Relaxed structures: TiZrC2

In TiZrC2, every Zr atom was replaced by Al, Nb, Mo or Ta. Each began in the structure of TiZrC2, and the atoms and the lattice relaxed within its symmetry.

TiMoC2 (P4/mmm), unstable to distortion according to a learned potential, relaxed in PBEsol (VASP):
{"group": "P4/mmm", "cell": {"a": 3.049, "c": 4.288}, "sites": [["C", "1b", 0, 0, 0.5], ["C", "1c", 0.5, 0.5, 0], ["Mo", "1d", 0.5, 0.5, 0.5], ["Ti", "1a", 0, 0, 0]]}

TiMoC2 (P4/mmm), held on the lattice of TiZrC2, relaxed in PBEsol (VASP):
{"group": "P4/mmm", "cell": {"a": 3.191, "c": 4.492}, "sites": [["C", "1b", 0, 0, 0.5], ["C", "1c", 0.5, 0.5, 0], ["Mo", "1d", 0.5, 0.5, 0.5], ["Ti", "1a", 0, 0, 0]]}
